Crystal record: HfMoAsP (Imm2)

This crystal was modelled from TiMoAsP (Imm2; itself made from NbAs by substitution) by replacing Ti by Hf.

How was it computed?
VASP relaxed the cell in PBEsol, with PBE PAW potentials (P, As, Mo_sv, Hf_pv), a 500 eV cutoff, Gaussian smearing of 0.1 eV. A copy was also relaxed with the machine-learned potential SevenNet-l3i5.

Computing times, on virtual CPUs of a shared server
Method | k-points | One run
PBEsol (VASP) | 12×12×12 | 3 min on 1 CPU
LAK (VASP) | 12×12×12 | 3.2 min on 4 CPUs
SevenNet-l3i5 | n/a | under 1 s on 1 CPU
One run is the wall time to compute the 4-atom cell from scratch, at fixed geometry with those k-points, plus any analysis of its bands, orbitals and charges, which differs between methods.

The density of states is a broadened average over interpolated bands, and can be 20% or more from the value at the Fermi level itself. The formation energy's elemental references include orthorhombic P. The Fermi velocity is from interpolated bands, which at times puts it 10 to 20% too low.

Where are the atoms?
The crystal is orthorhombic, Imm2 (No. 44), with a = 3.278 Å, b = 3.436 Å, c = 11.733 Å. Its sites are P 2b (0, 1/2, 0.3288); Hf 2a (0, 0, 0.4930); As 2a (0, 0, 0.0905); Mo 2b (1/2, 0, 0.2537).

What does the calculation predict?
Formation energy (eV/atom): PBEsol gives −0.805, SevenNet-l3i5 gives −0.752
Volume per atom (Å³): PBEsol gives 16.52, SevenNet-l3i5 gives 17.05
Bulk modulus (GPa): SevenNet-l3i5 gives 172
Density of states at E_F (states/eV per atom): PBEsol gives 0.25
Mean Fermi velocity (10⁵ m/s): PBEsol gives 3.3

It has no band gap in PBEsol, and the states at the Fermi level are mainly Mo d and Hf d.

What is known of its stability?
At 0 K, SevenNet-l3i5 finds it unstable, with imaginary vibration in a supercell of 16 atoms (down to 50i cm⁻¹).